Computed properties of KZnSb (P63mc)

This crystal was modelled from KSnSb (P63mc) by replacing Sn by Zn.

Method
PBEsol: plane-wave DFT (VASP), gave the structure
HSE06: hybrid DFT (PySCF), at the PBEsol geometry
PET-OMAD-S: machine-learned potential, relaxed for itself

Computing times, on virtual CPUs of a shared server
Method | k-points | One run
PBEsol (VASP) | 6×6×2 | not given
HSE06 (PySCF) | 4×4×1 | 40 min on 1 CPU
PET-OMAD-S | n/a | under 1 s on 1 CPU
One run is the wall time to compute the 6-atom cell from scratch, at fixed geometry with those k-points, plus any analysis of its bands, orbitals and charges, which differs between methods.

A machine-learned potential finds that this structure, once disturbed, distorts and gains at least 77 meV per atom.

Properties
Band gap (eV): PBEsol gives 0.30, HSE06 gives 0.89
Formation energy (eV/atom): PBEsol gives −0.268, PET-OMAD-S gives −0.285
Volume per atom (Å³): PBEsol gives 34.40, PET-OMAD-S gives 34.20
Harmonic-mean electron mass (m_e): PBEsol gives 0.044
Harmonic-mean hole mass (m_e): PBEsol gives 0.11
Highest TO phonon at Γ (cm⁻¹): PBEsol gives 204, PET-OMAD-S gives 201

In PBEsol the gap is direct; the valence edge is mainly Sb p and Zn p; the conduction edge is mainly Sb s and Zn s.

Stability
At 0 K, PBEsol finds a vibration that is very soft or unstable.

Structure
The crystal is hexagonal, P63mc (No. 186), with a = 4.513 Å, c = 11.703 Å. Its sites are K 2b (1/3, 2/3, 0.0204); Zn 2a (0, 0, 0.2383); Sb 2b (2/3, 1/3, 0.2258).